Relaxed structures: Ni3Sn2S2

A uniaxial stress strained Ni3Sn2S2 along [0001]. Positive strain is tensile. The atoms and the rest of the lattice relaxed, so that the only stress is the imposed one.

Ni3Sn2S2 (R-3m), -2.4% uniaxial strain along [0001], relaxed in PBEsol (our DFT code):
{"group": "R-3m", "cell": {"a": 5.473, "c": 12.716}, "sites": [["Ni", "9e", 0, 0.5, 0], ["S", "6c", 0, 0, 0.2185], ["Sn", "3a", 0, 0, 0], ["Sn", "3b", 0, 0, 0.5]]}

Ni3Sn2S2 (R-3m), -2.4% uniaxial strain along [0001], relaxed in r2SCAN (our DFT code):
{"group": "R-3m", "cell": {"a": 5.553, "c": 12.727}, "sites": [["Ni", "9e", 0, 0.5, 0], ["S", "6c", 0, 0, 0.2201], ["Sn", "3a", 0, 0, 0], ["Sn", "3b", 0, 0, 0.5]]}

Ni3Sn2S2 (R-3m), -2.4% uniaxial strain along [0001], relaxed in LDA (CP2K):
{"group": "R-3m", "cell": {"a": 5.41, "c": 12.627}, "sites": [["Ni", "9e", 0, 0.5, 0], ["S", "6c", 0, 0, 0.2181], ["Sn", "3a", 0, 0, 0], ["Sn", "3b", 0, 0, 0.5]]}

Ni3Sn2S2 (R-3m), -1.2% uniaxial strain along [0001], relaxed in PBEsol (our DFT code):
{"group": "R-3m", "cell": {"a": 5.447, "c": 12.872}, "sites": [["Ni", "9e", 0, 0.5, 0], ["S", "6c", 0, 0, 0.2186], ["Sn", "3a", 0, 0, 0], ["Sn", "3b", 0, 0, 0.5]]}

Ni3Sn2S2 (R-3m), -1.2% uniaxial strain along [0001], relaxed in r2SCAN (our DFT code):
{"group": "R-3m", "cell": {"a": 5.527, "c": 12.884}, "sites": [["Ni", "9e", 0, 0.5, 0], ["S", "6c", 0, 0, 0.2202], ["Sn", "3a", 0, 0, 0], ["Sn", "3b", 0, 0, 0.5]]}

Ni3Sn2S2 (R-3m), -1.2% uniaxial strain along [0001], relaxed in LDA (CP2K):
{"group": "R-3m", "cell": {"a": 5.385, "c": 12.782}, "sites": [["Ni", "9e", 0, 0.5, 0], ["S", "6c", 0, 0, 0.2182], ["Sn", "3a", 0, 0, 0], ["Sn", "3b", 0, 0, 0.5]]}

Ni3Sn2S2 (R-3m), +1.2% uniaxial strain along [0001], relaxed in PBEsol (our DFT code):
{"group": "R-3m", "cell": {"a": 5.402, "c": 13.185}, "sites": [["Ni", "9e", 0, 0.5, 0], ["S", "6c", 0, 0, 0.2191], ["Sn", "3a", 0, 0, 0], ["Sn", "3b", 0, 0, 0.5]]}

Ni3Sn2S2 (R-3m), +1.2% uniaxial strain along [0001], relaxed in r2SCAN (our DFT code):
{"group": "R-3m", "cell": {"a": 5.481, "c": 13.197}, "sites": [["Ni", "9e", 0, 0.5, 0], ["S", "6c", 0, 0, 0.2207], ["Sn", "3a", 0, 0, 0], ["Sn", "3b", 0, 0, 0.5]]}

Ni3Sn2S2 (R-3m), +1.2% uniaxial strain along [0001], relaxed in LDA (CP2K):
{"group": "R-3m", "cell": {"a": 5.341, "c": 13.093}, "sites": [["Ni", "9e", 0, 0.5, 0], ["S", "6c", 0, 0, 0.2187], ["Sn", "3a", 0, 0, 0], ["Sn", "3b", 0, 0, 0.5]]}

Ni3Sn2S2 (R-3m), +2.4% uniaxial strain along [0001], relaxed in PBEsol (our DFT code):
{"group": "R-3m", "cell": {"a": 5.382, "c": 13.342}, "sites": [["Ni", "9e", 0, 0.5, 0], ["S", "6c", 0, 0, 0.2195], ["Sn", "3a", 0, 0, 0], ["Sn", "3b", 0, 0, 0.5]]}

Ni3Sn2S2 (R-3m), +2.4% uniaxial strain along [0001], relaxed in r2SCAN (our DFT code):
{"group": "R-3m", "cell": {"a": 5.46, "c": 13.353}, "sites": [["Ni", "9e", 0, 0.5, 0], ["S", "6c", 0, 0, 0.2211], ["Sn", "3a", 0, 0, 0], ["Sn", "3b", 0, 0, 0.5]]}

Ni3Sn2S2 (R-3m), +2.4% uniaxial strain along [0001], relaxed in LDA (CP2K):
{"group": "R-3m", "cell": {"a": 5.321, "c": 13.248}, "sites": [["Ni", "9e", 0, 0.5, 0], ["S", "6c", 0, 0, 0.219], ["Sn", "3a", 0, 0, 0], ["Sn", "3b", 0, 0, 0.5]]}

Ni3Sn2S2 (R-3m), +2.4% uniaxial strain along [0001], other dimensions held, relaxed in PBEsol (our DFT code):
{"group": "R-3m", "cell": {"a": 5.424, "c": 13.342}, "sites": [["Ni", "9e", 0, 0.5, 0], ["S", "6c", 0, 0, 0.2205], ["Sn", "3a", 0, 0, 0], ["Sn", "3b", 0, 0, 0.5]]}

Ni3Sn2S2 (R-3m), +2.4% uniaxial strain along [0001], other dimensions held, relaxed in r2SCAN (our DFT code):
{"group": "R-3m", "cell": {"a": 5.503, "c": 13.353}, "sites": [["Ni", "9e", 0, 0.5, 0], ["S", "6c", 0, 0, 0.222], ["Sn", "3a", 0, 0, 0], ["Sn", "3b", 0, 0, 0.5]]}

Ni3Sn2S2 (R-3m), +2.4% uniaxial strain along [0001], other dimensions held, relaxed in LDA (CP2K):
{"group": "R-3m", "cell": {"a": 5.362, "c": 13.248}, "sites": [["Ni", "9e", 0, 0.5, 0], ["S", "6c", 0, 0, 0.22], ["Sn", "3a", 0, 0, 0], ["Sn", "3b", 0, 0, 0.5]]}
